Relaxed structures: AgGeSeS2

In AgGeSeS2, a fraction x of the Ag atoms was replaced by Au. Every composition used one cell of 10 atoms with 2 of these sites, and the atoms and the lattice relaxed.

AgGeSeS2 (C2/m), relaxed in rVV10 (our DFT code):
{"group": "C2/m", "cell": {"a": 13.294, "b": 3.64, "c": 9.852, "beta": 92.98}, "sites": [["Ag", "4i", 0.1169, 0, 0.4189], ["Ge", "4i", 0.0864, 0.5, 0.795], ["S", "4i", 0.1442, 0, 0.9212], ["S", "4i", 0.1582, 0.5, 0.5925], ["Se", "4i", 0.0952, 0.5, 0.2245]]}

AgGeSeS2 (C2/m), relaxed in BEEF-vdW (VASP):
{"group": "C2/m", "cell": {"a": 13.972, "b": 3.591, "c": 10.458, "beta": 93.87}, "sites": [["Ag", "4i", 0.1098, 0, 0.4352], ["Ge", "4i", 0.0894, 0.5, 0.7802], ["S", "4i", 0.1392, 0, 0.9027], ["S", "4i", 0.1637, 0.5, 0.5971], ["Se", "4i", 0.0829, 0.5, 0.2488]]}

AgGeSeS2 (C2/m), relaxed in optB88-vdW (CP2K):
{"group": "C2/m", "cell": {"a": 13.234, "b": 3.62, "c": 9.933, "beta": 92.84}, "sites": [["Ag", "4i", 0.1137, 0, 0.4232], ["Ge", "4i", 0.0869, 0.5, 0.7942], ["S", "4i", 0.1441, 0, 0.9202], ["S", "4i", 0.1611, 0.5, 0.595], ["Se", "4i", 0.0947, 0.5, 0.228]]}

AgAuGe2Se2S4 (Cm), relaxed in BEEF-vdW (VASP):
{"group": "Cm", "cell": {"a": 14.317, "b": 3.614, "c": 10.364, "beta": 95.77}, "sites": [["Ag", "2a", 0.108, 0, 0.4383], ["Au", "2a", 0.3946, 0.5, 0.5569], ["Ge", "2a", 0.0939, 0.5, 0.7797], ["Ge", "2a", 0.4158, 0, 0.2182], ["S", "2a", 0.1254, 0, 0.9127], ["S", "2a", 0.1682, 0.5, 0.6054], ["S", "2a", 0.3408, 0, 0.4058], ["S", "2a", 0.3519, 0.5, 0.1051], ["Se", "2a", 0.0806, 0.5, 0.2443], ["Se", "2a", 0.4209, 0, 0.7336]]}

AgAuGe2Se2S4 (Cm), relaxed in r2SCAN+D3(BJ) (our DFT code):
{"group": "Cm", "cell": {"a": 13.452, "b": 3.555, "c": 9.893, "beta": 95.57}, "sites": [["Ag", "2a", 0.1092, 0, 0.4325], ["Au", "2a", 0.3925, 0.5, 0.5612], ["Ge", "2a", 0.0931, 0.5, 0.7911], ["Ge", "2a", 0.418, 0, 0.2077], ["S", "2a", 0.1282, 0, 0.9276], ["S", "2a", 0.166, 0.5, 0.6058], ["S", "2a", 0.341, 0, 0.4039], ["S", "2a", 0.3491, 0.5, 0.0926], ["Se", "2a", 0.0897, 0.5, 0.2344], ["Se", "2a", 0.4132, 0, 0.7433]]}

AgAuGe2Se2S4 (Cm), relaxed in HSE06+D3(BJ) (our DFT code):
{"group": "Cm", "cell": {"a": 13.169, "b": 3.526, "c": 9.78, "beta": 94.92}, "sites": [["Ag", "2a", 0.1091, 0, 0.4289], ["Au", "2a", 0.3911, 0.5, 0.5632], ["Ge", "2a", 0.0932, 0.5, 0.7925], ["Ge", "2a", 0.4216, 0, 0.2058], ["S", "2a", 0.1239, 0, 0.9311], ["S", "2a", 0.1667, 0.5, 0.606], ["S", "2a", 0.3431, 0, 0.4061], ["S", "2a", 0.3469, 0.5, 0.0951], ["Se", "2a", 0.0949, 0.5, 0.2266], ["Se", "2a", 0.4095, 0, 0.7445]]}

AgAuGe2Se2S4 (Cm), relaxed in optB88-vdW (CP2K):
{"group": "Cm", "cell": {"a": 13.562, "b": 3.634, "c": 9.836, "beta": 95.62}, "sites": [["Ag", "2a", 0.1064, 0, 0.4369], ["Au", "2a", 0.3917, 0.5, 0.5601], ["Ge", "2a", 0.0933, 0.5, 0.7974], ["Ge", "2a", 0.417, 0, 0.1997], ["S", "2a", 0.1311, 0, 0.937], ["S", "2a", 0.1689, 0.5, 0.6085], ["S", "2a", 0.3389, 0, 0.3995], ["S", "2a", 0.3495, 0.5, 0.0789], ["Se", "2a", 0.0914, 0.5, 0.2344], ["Se", "2a", 0.4118, 0, 0.7477]]}

AuGeSeS2 (C2/m), relaxed in HSE06+D3(BJ) (our DFT code):
{"group": "C2/m", "cell": {"a": 13.646, "b": 3.61, "c": 9.446, "beta": 109.45}, "sites": [["Au", "4i", 0.1172, 0, 0.4643], ["Ge", "4i", 0.0764, 0.5, 0.8234], ["S", "4i", 0.1311, 0, 0.9724], ["S", "4i", 0.1493, 0.5, 0.6442], ["Se", "4i", 0.1072, 0.5, 0.2715]]}

AuGeSeS2 (C2/m), relaxed in optB88-vdW (CP2K):
{"group": "C2/m", "cell": {"a": 13.748, "b": 3.679, "c": 9.654, "beta": 98.94}, "sites": [["Au", "4i", 0.1099, 0, 0.4468], ["Ge", "4i", 0.0846, 0.5, 0.8079], ["S", "4i", 0.1376, 0, 0.9449], ["S", "4i", 0.1618, 0.5, 0.6152], ["Se", "4i", 0.093, 0.5, 0.2527]]}
